Relaxed structures: Co2NiCuAl4

In Co2NiCuAl4, one Co atom in 8 (site 1 of 2) was replaced by Ru, Rh or Ir. All runs used one cell of 32 atoms, in which the atoms and the lattice relaxed.

Co2NiCuAl4 (Pmm2), relaxed in r2SCAN (our DFT code):
{"group": "Pmm2", "cell": {"a": 2.826, "b": 4.07, "c": 8.18}, "sites": [["Al", "1c", 0.5, 0, 0.2571], ["Al", "1c", 0.5, 0, 0.741], ["Al", "1d", 0.5, 0.5, 0.503], ["Al", "1d", 0.5, 0.5, 0.9988], ["Co", "1a", 0, 0, 0.5002], ["Co", "1b", 0, 0.5, 0.7491], ["Cu", "1a", 0, 0, 0.9962], ["Ni", "1b", 0, 0.5, 0.2547]]}

Co2NiCuAl4 (Pmm2), relaxed in SG4 (VASP):
{"group": "Pmm2", "cell": {"a": 2.828, "b": 4.071, "c": 8.183}, "sites": [["Al", "1c", 0.5, 0, 0.2576], ["Al", "1c", 0.5, 0, 0.7407], ["Al", "1d", 0.5, 0.5, 0.5032], ["Al", "1d", 0.5, 0.5, 0.9983], ["Co", "1a", 0, 0, 0.4998], ["Co", "1b", 0, 0.5, 0.7498], ["Cu", "1a", 0, 0, 0.9971], ["Ni", "1b", 0, 0.5, 0.2535]]}

Ru substituting for Co (site 1 of 2) in Co2NiCuAl4 (Pmm2), 1 in 8, relaxed in r2SCAN (our DFT code):
{"group": "Fmm2", "cell": {"a": 8.155, "b": 11.387, "c": 16.406}, "sites": [["Al", "8c", 0, 0.1248, 0.2509], ["Al", "8c", 0, 0.1251, 0.4984], ["Al", "8c", 0, 0.1261, 0.9999], ["Al", "8c", 0, 0.127, 0.7479], ["Al", "16e", 0.247, 0.1266, 0.3801], ["Al", "16e", 0.2498, 0.1248, 0.1215], ["Co", "4a", 0, 0, 0.3756], ["Co", "8b", 0.25, 0.25, 0.0007], ["Co", "8c", 0, 0.2478, 0.3754], ["Co", "8d", 0.249, 0, 0.5008], ["Cu", "8b", 0.25, 0.25, 0.2514], ["Cu", "8d", 0.25, 0, 0.7523], ["Ni", "4a", 0, 0, 0.1243], ["Ni", "4a", 0, 0, 0.6203], ["Ni", "8c", 0, 0.2496, 0.6224], ["Ru", "4a", 0, 0, 0.8734]]}

Ru substituting for Co (site 1 of 2) in Co2NiCuAl4 (Pmm2), 1 in 8, relaxed in PBEsol (our DFT code):
{"group": "Fmm2", "cell": {"a": 8.152, "b": 11.381, "c": 16.395}, "sites": [["Al", "8c", 0, 0.1247, 0.251], ["Al", "8c", 0, 0.1251, 0.4982], ["Al", "8c", 0, 0.1262, 0.9999], ["Al", "8c", 0, 0.1271, 0.748], ["Al", "16e", 0.2469, 0.1267, 0.3802], ["Al", "16e", 0.2498, 0.1247, 0.1213], ["Co", "4a", 0, 0, 0.3751], ["Co", "8b", 0.25, 0.25, 0.001], ["Co", "8c", 0, 0.2481, 0.3749], ["Co", "8d", 0.2493, 0, 0.5008], ["Cu", "8b", 0.25, 0.25, 0.251], ["Cu", "8d", 0.2495, 0, 0.7522], ["Ni", "4a", 0, 0, 0.1248], ["Ni", "4a", 0, 0, 0.6208], ["Ni", "8c", 0, 0.2496, 0.6229], ["Ru", "4a", 0, 0, 0.8732]]}

Ru substituting for Co (site 1 of 2) in Co2NiCuAl4 (Pmm2), 1 in 8, relaxed in SG4 (VASP):
{"group": "Fmm2", "cell": {"a": 8.158, "b": 11.391, "c": 16.407}, "sites": [["Al", "8c", 0, 0.1247, 0.251], ["Al", "8c", 0, 0.1251, 0.4983], ["Al", "8c", 0, 0.1261, 0.9999], ["Al", "8c", 0, 0.1271, 0.7481], ["Al", "16e", 0.2469, 0.1267, 0.3802], ["Al", "16e", 0.2498, 0.1247, 0.1212], ["Co", "4a", 0, 0, 0.3752], ["Co", "8b", 0.25, 0.25, 0.001], ["Co", "8c", 0, 0.2482, 0.375], ["Co", "8d", 0.2493, 0, 0.5008], ["Cu", "8b", 0.25, 0.25, 0.2509], ["Cu", "8d", 0.2495, 0, 0.7522], ["Ni", "4a", 0, 0, 0.1248], ["Ni", "4a", 0, 0, 0.6208], ["Ni", "8c", 0, 0.2496, 0.623], ["Ru", "4a", 0, 0, 0.8732]]}

Ru substituting for Co (site 1 of 2) in Co2NiCuAl4 (Pmm2), 1 in 8, relaxed in HSE06 (our DFT code):
{"group": "Fmm2", "cell": {"a": 8.144, "b": 11.366, "c": 16.437}, "sites": [["Al", "8c", 0, 0.125, 0.2513], ["Al", "8c", 0, 0.1253, 0.4981], ["Al", "8c", 0, 0.1258, 0.9995], ["Al", "8c", 0, 0.1266, 0.7478], ["Al", "16e", 0.2473, 0.1264, 0.3811], ["Al", "16e", 0.2498, 0.1248, 0.1207], ["Co", "4a", 0, 0, 0.3768], ["Co", "8b", 0.25, 0.25, 0.0001], ["Co", "8c", 0, 0.2472, 0.3763], ["Co", "8d", 0.2488, 0, 0.5003], ["Cu", "8b", 0.25, 0.25, 0.2529], ["Cu", "8d", 0.2493, 0, 0.2537], ["Ni", "4a", 0, 0, 0.1234], ["Ni", "4a", 0, 0, 0.6176], ["Ni", "8c", 0, 0.2493, 0.6209], ["Ru", "4a", 0, 0, 0.8734]]}

Rh substituting for Co (site 1 of 2) in Co2NiCuAl4 (Pmm2), 1 in 8, relaxed in r2SCAN (our DFT code):
{"group": "Fmm2", "cell": {"a": 8.169, "b": 11.355, "c": 16.422}, "sites": [["Al", "8c", 0, 0.1247, 0.2506], ["Al", "8c", 0, 0.1249, 0.4988], ["Al", "8c", 0, 0.1269, 0.0006], ["Al", "8c", 0, 0.1273, 0.7475], ["Al", "16e", 0.2454, 0.1269, 0.3798], ["Al", "16e", 0.25, 0.1248, 0.6215], ["Co", "4a", 0, 0, 0.3758], ["Co", "8b", 0.25, 0.25, 0.0004], ["Co", "8c", 0, 0.2496, 0.3755], ["Co", "8d", 0.2492, 0, 0.5003], ["Cu", "8b", 0.25, 0.25, 0.2517], ["Cu", "8d", 0.2498, 0, 0.2518], ["Ni", "4a", 0, 0, 0.123], ["Ni", "4a", 0, 0, 0.6219], ["Ni", "8c", 0, 0.25, 0.1226], ["Rh", "4a", 0, 0, 0.8743]]}

Rh substituting for Co (site 1 of 2) in Co2NiCuAl4 (Pmm2), 1 in 8, relaxed in PBEsol (our DFT code):
{"group": "Fmm2", "cell": {"a": 8.163, "b": 11.352, "c": 16.412}, "sites": [["Al", "8c", 0, 0.1247, 0.2508], ["Al", "8c", 0, 0.1249, 0.4986], ["Al", "8c", 0, 0.1269, 0.0005], ["Al", "8c", 0, 0.1274, 0.7476], ["Al", "16e", 0.2453, 0.127, 0.3801], ["Al", "16e", 0.25, 0.1248, 0.6213], ["Co", "4a", 0, 0, 0.3752], ["Co", "8b", 0.25, 0.25, 0.0007], ["Co", "8c", 0, 0.2499, 0.375], ["Co", "8d", 0.2494, 0, 0.5004], ["Cu", "8b", 0.25, 0.25, 0.2514], ["Cu", "8d", 0.2498, 0, 0.7517], ["Ni", "4a", 0, 0, 0.1235], ["Ni", "4a", 0, 0, 0.6223], ["Ni", "8c", 0, 0.2499, 0.123], ["Rh", "4a", 0, 0, 0.874]]}

Rh substituting for Co (site 1 of 2) in Co2NiCuAl4 (Pmm2), 1 in 8, relaxed in SG4 (VASP):
{"group": "Fmm2", "cell": {"a": 8.17, "b": 11.362, "c": 16.426}, "sites": [["Al", "8c", 0, 0.1246, 0.2508], ["Al", "8c", 0, 0.1249, 0.4986], ["Al", "8c", 0, 0.1269, 0.0005], ["Al", "8c", 0, 0.1274, 0.7477], ["Al", "16e", 0.2454, 0.127, 0.3801], ["Al", "16e", 0.25, 0.1248, 0.6213], ["Co", "4a", 0, 0, 0.3753], ["Co", "8b", 0.25, 0.25, 0.0007], ["Co", "8c", 0, 0.25, 0.8751], ["Co", "8d", 0.2495, 0, 0.5004], ["Cu", "8b", 0.25, 0.25, 0.2513], ["Cu", "8d", 0.2497, 0, 0.7517], ["Ni", "4a", 0, 0, 0.1236], ["Ni", "4a", 0, 0, 0.6223], ["Ni", "8c", 0, 0.2499, 0.1231], ["Rh", "4a", 0, 0, 0.8741]]}

Rh substituting for Co (site 1 of 2) in Co2NiCuAl4 (Pmm2), 1 in 8, relaxed in HSE06 (our DFT code):
{"group": "Fmm2", "cell": {"a": 8.161, "b": 11.33, "c": 16.451}, "sites": [["Al", "8c", 0, 0.1248, 0.2506], ["Al", "8c", 0, 0.1249, 0.4986], ["Al", "8c", 0, 0.1268, 0.0002], ["Al", "8c", 0, 0.1271, 0.7472], ["Al", "16e", 0.2454, 0.1268, 0.3809], ["Al", "16e", 0.25, 0.1248, 0.1208], ["Co", "4a", 0, 0, 0.3768], ["Co", "8b", 0.25, 0.25, 0.4997], ["Co", "8c", 0, 0.249, 0.3765], ["Co", "8d", 0.249, 0, 0.4998], ["Cu", "8b", 0.25, 0.25, 0.2532], ["Cu", "8d", 0.2495, 0, 0.2533], ["Ni", "4a", 0, 0, 0.1214], ["Ni", "4a", 0, 0, 0.62], ["Ni", "8c", 0, 0.2499, 0.6209], ["Rh", "4a", 0, 0, 0.8748]]}

Ir substituting for Co (site 1 of 2) in Co2NiCuAl4 (Pmm2), 1 in 8, relaxed in r2SCAN (our DFT code):
{"group": "Fmm2", "cell": {"a": 8.175, "b": 11.359, "c": 16.432}, "sites": [["Al", "8c", 0, 0.1248, 0.2507], ["Al", "8c", 0, 0.1249, 0.4987], ["Al", "8c", 0, 0.1272, 0.0011], ["Al", "8c", 0, 0.1274, 0.747], ["Al", "16e", 0.2446, 0.1273, 0.3799], ["Al", "16e", 0.2499, 0.1246, 0.1215], ["Co", "4a", 0, 0, 0.3757], ["Co", "8b", 0.25, 0.25, 0.0006], ["Co", "8c", 0, 0.25, 0.3756], ["Co", "8d", 0.2496, 0, 0.5002], ["Cu", "8b", 0.25, 0.25, 0.2514], ["Cu", "8d", 0.2497, 0, 0.252], ["Ir", "4a", 0, 0, 0.8741], ["Ni", "4a", 0, 0, 0.1233], ["Ni", "4a", 0, 0, 0.6214], ["Ni", "8c", 0, 0.2499, 0.6226]]}

Ir substituting for Co (site 1 of 2) in Co2NiCuAl4 (Pmm2), 1 in 8, relaxed in PBEsol (our DFT code):
{"group": "Fmm2", "cell": {"a": 8.169, "b": 11.356, "c": 16.423}, "sites": [["Al", "8c", 0, 0.1247, 0.2508], ["Al", "8c", 0, 0.1249, 0.4985], ["Al", "8c", 0, 0.1272, 0.001], ["Al", "8c", 0, 0.1276, 0.747], ["Al", "16e", 0.2444, 0.1274, 0.3802], ["Al", "16e", 0.2499, 0.1246, 0.1213], ["Co", "4a", 0, 0, 0.3752], ["Co", "8b", 0.25, 0.25, 0.0009], ["Co", "8c", 0, 0.2496, 0.8751], ["Co", "8d", 0.2499, 0, 0.5003], ["Cu", "8b", 0.25, 0.25, 0.2511], ["Cu", "8d", 0.2499, 0, 0.7519], ["Ir", "4a", 0, 0, 0.8738], ["Ni", "4a", 0, 0, 0.1238], ["Ni", "4a", 0, 0, 0.6219], ["Ni", "8c", 0, 0.2499, 0.6231]]}

Ir substituting for Co (site 1 of 2) in Co2NiCuAl4 (Pmm2), 1 in 8, relaxed in SG4 (VASP):
{"group": "Fmm2", "cell": {"a": 8.176, "b": 11.366, "c": 16.436}, "sites": [["Al", "8c", 0, 0.1247, 0.2509], ["Al", "8c", 0, 0.1249, 0.4985], ["Al", "8c", 0, 0.1272, 0.001], ["Al", "8c", 0, 0.1276, 0.7471], ["Al", "16e", 0.2445, 0.1274, 0.3802], ["Al", "16e", 0.2499, 0.1246, 0.1213], ["Co", "4a", 0, 0, 0.3752], ["Co", "8b", 0.25, 0.25, 0.0009], ["Co", "8c", 0, 0.2495, 0.8751], ["Co", "8d", 0.25, 0, 0.5002], ["Cu", "8b", 0.25, 0.25, 0.2509], ["Cu", "8d", 0.2498, 0, 0.7519], ["Ir", "4a", 0, 0, 0.8738], ["Ni", "4a", 0, 0, 0.1239], ["Ni", "4a", 0, 0, 0.6219], ["Ni", "8c", 0, 0.2499, 0.6231]]}

Ir substituting for Co (site 1 of 2) in Co2NiCuAl4 (Pmm2), 1 in 8, relaxed in HSE06 (our DFT code):
{"group": "Fmm2", "cell": {"a": 8.169, "b": 11.333, "c": 16.461}, "sites": [["Al", "8c", 0, 0.1247, 0.2507], ["Al", "8c", 0, 0.1249, 0.4986], ["Al", "8c", 0, 0.1271, 0.0008], ["Al", "8c", 0, 0.1272, 0.7467], ["Al", "16e", 0.2446, 0.1271, 0.381], ["Al", "16e", 0.2499, 0.1246, 0.1208], ["Co", "4a", 0, 0, 0.3768], ["Co", "8b", 0.25, 0.25, 0.4999], ["Co", "8c", 0, 0.2494, 0.3766], ["Co", "8d", 0.2496, 0, 0.4996], ["Cu", "8b", 0.25, 0.25, 0.2527], ["Cu", "8d", 0.2496, 0, 0.2536], ["Ir", "4a", 0, 0, 0.8746], ["Ni", "4a", 0, 0, 0.1218], ["Ni", "4a", 0, 0, 0.6194], ["Ni", "8c", 0, 0.2499, 0.6211]]}
